K2NaNb3S9 (P3m1)

This crystal was built from KNbO3 (R3m) by replacing 33.3% of the K by Na in an ordered pattern, then replacing O by S.

Method
The geometry is from PBE (Quantum ESPRESSO, 80 Ry cutoff) under symmetry constraints. Single-point runs followed with the hybrid PBEsol0 (VASP). Values from the machine-learned potential MACE-MPA-0+D3(BJ) follow a separate relaxation.

Computing times, on virtual CPUs of a shared server
Method | k-points | One run
PBE (Quantum ESPRESSO) | 4×4×3 | 4.2 min on 8 CPUs
rSCAN (VASP) | 4×4×3 | not given
PBEsol0 (VASP) | 2×2×2 | not given
MACE-MPA-0+D3(BJ) | n/a | under 1 s on 1 CPU
One run is the wall time to compute the 15-atom cell from scratch, at fixed geometry with those k-points, plus any analysis of its bands, orbitals and charges, which differs between methods.

A machine-learned potential finds that this structure, once disturbed, distorts and gains at least 36 meV per atom. The PBEsol0 k-mesh misses a band edge, which was reached by a step of 0.38 eV along the PBE bands. The formation energy's elemental references include the S8 molecule.

Structure
The crystal is trigonal (P3m1). Its primitive cell in POSCAR format:
K2NaNb3S9
1.0
-6.9067 0 0
-3.4534 -5.9814 0
0 0 8.7072
S Na K Nb
9 1 2 3
Direct
0.829 0.829 0.6318
0.1617 0.1617 0.2953
0.4957 0.4957 0.9648
0.3419 0.829 0.6318
0.6766 0.1617 0.2953
0.0086 0.4957 0.9648
0.829 0.3419 0.6318
0.1617 0.6766 0.2953
0.4957 0.0086 0.9648
0 0 0.0104
0.3333 0.3333 0.6407
0.6667 0.6667 0.3062
0 0 0.5179
0.3333 0.3333 0.1801
0.6667 0.6667 0.8496

Stability
At 0 K, MACE-MPA-0+D3(BJ) finds it unstable, with imaginary vibration at the zone centre (down to 78i cm⁻¹).

Properties
Band gap (eV): PBE gives 0.49, PBEsol0 gives 1.85
Formation energy (eV/atom): PBE gives −0.944, MACE-MPA-0+D3(BJ) gives −1.001
Volume per atom (Å³): PBE gives 23.98, MACE-MPA-0+D3(BJ) gives 22.96

In PBE the gap is indirect; the valence edge is mainly S p; the conduction edge is mainly Nb d and S p.